Relaxed structures: Mg7V

Biaxial strain was applied to Mg7V in the (110) plane. Positive strain is tensile. Indices refer to the conventional cell of the ordered crystal (I4/mmm). On the cubic axes of the simpler crystal in which Mg and V aren't told apart, (110) is of the type {100}. The atoms and the rest of the lattice relaxed, so that the only stress is the imposed one.

Mg7V (I4/mmm), -2.4% biaxial strain in the (110) plane, spin-polarized, relaxed in PBE (VASP):
{"group": "Fmmm", "cell": {"a": 8.505, "b": 8.668, "c": 9.145}, "sites": [["Mg", "4b", 0, 0, 0.5], ["Mg", "8c", 0, 0.25, 0.25], ["Mg", "8d", 0.25, 0, 0.25], ["Mg", "8e", 0.25, 0.25, 0], ["V", "4a", 0, 0, 0]]}

Mg7V (I4/mmm), -1.2% biaxial strain in the (110) plane, spin-polarized, relaxed in PBE (VASP):
{"group": "Fmmm", "cell": {"a": 8.609, "b": 8.775, "c": 9.026}, "sites": [["Mg", "4b", 0, 0, 0.5], ["Mg", "8c", 0, 0.25, 0.25], ["Mg", "8d", 0.25, 0, 0.25], ["Mg", "8e", 0.25, 0.25, 0], ["V", "4a", 0, 0, 0]]}

Mg7V (I4/mmm), +1.2% biaxial strain in the (110) plane, spin-polarized, relaxed in PBE (VASP):
{"group": "Fmmm", "cell": {"a": 8.746, "b": 8.818, "c": 8.988}, "sites": [["Mg", "4b", 0, 0, 0.5], ["Mg", "8c", 0, 0.25, 0.25], ["Mg", "8d", 0.25, 0, 0.25], ["Mg", "8e", 0.25, 0.25, 0], ["V", "4a", 0, 0, 0]]}

Mg7V (I4/mmm), +2.4% biaxial strain in the (110) plane, spin-polarized, relaxed in PBE (VASP):
{"group": "Fmmm", "cell": {"a": 8.603, "b": 8.923, "c": 9.094}, "sites": [["Mg", "4b", 0, 0, 0.5], ["Mg", "8c", 0, 0.25, 0.25], ["Mg", "8d", 0.25, 0, 0.25], ["Mg", "8e", 0.25, 0.25, 0], ["V", "4a", 0, 0, 0]]}

Mg7V (I4/mmm), +2.4% biaxial strain in the (110) plane, other dimensions held, spin-polarized, relaxed in PBE (VASP):
{"group": "Fmmm", "cell": {"a": 8.881, "b": 8.923, "c": 9.094}, "sites": [["Mg", "4b", 0, 0, 0.5], ["Mg", "8c", 0, 0.25, 0.25], ["Mg", "8d", 0.25, 0, 0.25], ["Mg", "8e", 0.25, 0.25, 0], ["V", "4a", 0, 0, 0]]}
